Relaxed structures: NbS

In NbS, one S atom in 18 was replaced by C, O or I. All runs used one cell of 36 atoms, in which the atoms and the lattice relaxed.

C substituting for S in NbS (P-3m1), 1 in 18, relaxed in r2SCAN:
{"group": "R3m", "cell": {"a": 9.878, "c": 19.738}, "sites": [["C", "3a", 0, 0, 0.9718], ["Nb", "9b", 0.1004, 0.2007, 0.0509], ["Nb", "9b", 0.1009, 0.2018, 0.8941], ["Nb", "9b", 0.1088, 0.5544, 0.0549], ["Nb", "9b", 0.109, 0.218, 0.5551], ["Nb", "9b", 0.1091, 0.5545, 0.8893], ["Nb", "9b", 0.1103, 0.2205, 0.7225], ["S", "3a", 0, 0, 0.3055], ["S", "3a", 0, 0, 0.6393], ["S", "9b", 0.2206, 0.4412, 0.1367], ["S", "9b", 0.2214, 0.4427, 0.8066], ["S", "9b", 0.2217, 0.1109, 0.8065], ["S", "18c", 0.003, 0.3345, 0.6388]]}

C substituting for S in NbS (P-3m1), 1 in 18, relaxed in PBEsol:
{"group": "R3m", "cell": {"a": 9.731, "c": 19.678}, "sites": [["C", "3a", 0, 0, 0.9718], ["Nb", "9b", 0.1032, 0.2063, 0.0515], ["Nb", "9b", 0.1035, 0.2071, 0.8936], ["Nb", "9b", 0.1095, 0.5548, 0.0552], ["Nb", "9b", 0.1101, 0.2202, 0.555], ["Nb", "9b", 0.1106, 0.2213, 0.7225], ["Nb", "9b", 0.1107, 0.5554, 0.8892], ["S", "3a", 0, 0, 0.3058], ["S", "3a", 0, 0, 0.6389], ["S", "9b", 0.2205, 0.441, 0.1372], ["S", "9b", 0.221, 0.1105, 0.8065], ["S", "9b", 0.2215, 0.4429, 0.8062], ["S", "18c", 0.0025, 0.3341, 0.6389]]}

C substituting for S in NbS (P-3m1), 1 in 18, relaxed in HSE06:
{"group": "R3m", "cell": {"a": 9.778, "c": 19.66}, "sites": [["C", "3a", 0, 0, 0.9718], ["Nb", "9b", 0.1016, 0.2033, 0.051], ["Nb", "9b", 0.1021, 0.2042, 0.8937], ["Nb", "9b", 0.1075, 0.5538, 0.8893], ["Nb", "9b", 0.1084, 0.5542, 0.0549], ["Nb", "9b", 0.1093, 0.2185, 0.5551], ["Nb", "9b", 0.1107, 0.2215, 0.7226], ["S", "3a", 0, 0, 0.3054], ["S", "3a", 0, 0, 0.6394], ["S", "9b", 0.2207, 0.4413, 0.1368], ["S", "9b", 0.2214, 0.1107, 0.8066], ["S", "9b", 0.2216, 0.4432, 0.8067], ["S", "18c", 0.0032, 0.3344, 0.6389]]}

O substituting for S in NbS (P-3m1), 1 in 18, relaxed in r2SCAN:
{"group": "R3m", "cell": {"a": 9.822, "c": 20.1}, "sites": [["Nb", "9b", 0.1002, 0.5501, 0.5565], ["Nb", "9b", 0.1068, 0.5534, 0.7274], ["Nb", "9b", 0.1093, 0.2187, 0.7223], ["Nb", "9b", 0.1095, 0.5548, 0.0562], ["Nb", "9b", 0.1096, 0.2192, 0.5558], ["Nb", "9b", 0.1099, 0.5549, 0.8916], ["O", "3a", 0, 0, 0.9231], ["S", "3a", 0, 0, 0.3073], ["S", "3a", 0, 0, 0.6398], ["S", "9b", 0.2215, 0.443, 0.4734], ["S", "9b", 0.2219, 0.4437, 0.1388], ["S", "9b", 0.2221, 0.1111, 0.1401], ["S", "18c", 0.0055, 0.3378, 0.6405]]}

O substituting for S in NbS (P-3m1), 1 in 18, relaxed in PBEsol:
{"group": "R3m", "cell": {"a": 9.699, "c": 19.904}, "sites": [["Nb", "9b", 0.108, 0.554, 0.7261], ["Nb", "9b", 0.11, 0.22, 0.8897], ["Nb", "9b", 0.1106, 0.2212, 0.5556], ["Nb", "9b", 0.1107, 0.5553, 0.8907], ["Nb", "9b", 0.1108, 0.5554, 0.0555], ["Nb", "9b", 0.1109, 0.2217, 0.7226], ["O", "3a", 0, 0, 0.9407], ["S", "3a", 0, 0, 0.3064], ["S", "3a", 0, 0, 0.6395], ["S", "9b", 0.2215, 0.4431, 0.1384], ["S", "9b", 0.2221, 0.111, 0.8059], ["S", "9b", 0.2221, 0.4443, 0.8069], ["S", "18c", 0.005, 0.3377, 0.6399]]}

O substituting for S in NbS (P-3m1), 1 in 18, relaxed in HSE06:
{"group": "R3m", "cell": {"a": 9.736, "c": 19.996}, "sites": [["Nb", "9b", 0.1003, 0.5502, 0.5562], ["Nb", "9b", 0.1067, 0.5534, 0.7277], ["Nb", "9b", 0.1092, 0.2184, 0.7222], ["Nb", "9b", 0.1097, 0.2193, 0.5559], ["Nb", "9b", 0.1101, 0.5551, 0.0563], ["Nb", "9b", 0.1103, 0.5552, 0.8916], ["O", "3a", 0, 0, 0.9232], ["S", "3a", 0, 0, 0.3073], ["S", "3a", 0, 0, 0.6398], ["S", "9b", 0.2216, 0.4431, 0.4734], ["S", "9b", 0.2218, 0.4437, 0.1389], ["S", "9b", 0.2221, 0.1111, 0.14], ["S", "18c", 0.0054, 0.3378, 0.6405]]}

I substituting for S in NbS (P-3m1), 1 in 18, relaxed in r2SCAN:
{"group": "R3m", "cell": {"a": 10.019, "c": 19.985}, "sites": [["I", "3a", 0, 0, 0.9708], ["Nb", "9b", 0.0717, 0.5358, 0.5519], ["Nb", "9b", 0.0719, 0.536, 0.7248], ["Nb", "9b", 0.106, 0.212, 0.7227], ["Nb", "9b", 0.108, 0.216, 0.2205], ["Nb", "9b", 0.1108, 0.2216, 0.3909], ["Nb", "9b", 0.111, 0.5555, 0.2228], ["S", "3a", 0, 0, 0.3069], ["S", "3a", 0, 0, 0.6386], ["S", "9b", 0.2166, 0.1083, 0.1292], ["S", "9b", 0.2171, 0.1086, 0.4781], ["S", "9b", 0.2214, 0.1107, 0.809], ["S", "18c", 0.0019, 0.3403, 0.9723]]}

I substituting for S in NbS (P-3m1), 1 in 18, relaxed in PBEsol:
{"group": "R3m", "cell": {"a": 9.867, "c": 19.887}, "sites": [["I", "3a", 0, 0, 0.9732], ["Nb", "9b", 0.078, 0.539, 0.7251], ["Nb", "9b", 0.0827, 0.5413, 0.5516], ["Nb", "9b", 0.109, 0.218, 0.722], ["Nb", "9b", 0.1092, 0.2185, 0.2207], ["Nb", "9b", 0.1096, 0.5548, 0.2232], ["Nb", "9b", 0.1105, 0.2211, 0.3903], ["S", "3a", 0, 0, 0.3058], ["S", "3a", 0, 0, 0.639], ["S", "9b", 0.2162, 0.1081, 0.4768], ["S", "9b", 0.2169, 0.1084, 0.1326], ["S", "9b", 0.2217, 0.1108, 0.8073], ["S", "18c", 0.0022, 0.3391, 0.9722]]}

I substituting for S in NbS (P-3m1), 1 in 18, relaxed in HSE06:
{"group": "R3m", "cell": {"a": 9.926, "c": 19.888}, "sites": [["I", "3a", 0, 0, 0.971], ["Nb", "9b", 0.0736, 0.5368, 0.5518], ["Nb", "9b", 0.074, 0.537, 0.725], ["Nb", "9b", 0.1068, 0.2136, 0.7223], ["Nb", "9b", 0.1085, 0.217, 0.2207], ["Nb", "9b", 0.111, 0.222, 0.3908], ["Nb", "9b", 0.111, 0.222, 0.5561], ["S", "3a", 0, 0, 0.3066], ["S", "3a", 0, 0, 0.639], ["S", "9b", 0.2162, 0.1081, 0.1297], ["S", "9b", 0.2169, 0.1085, 0.4777], ["S", "9b", 0.2213, 0.1107, 0.8089], ["S", "18c", 0.0021, 0.3402, 0.9723]]}
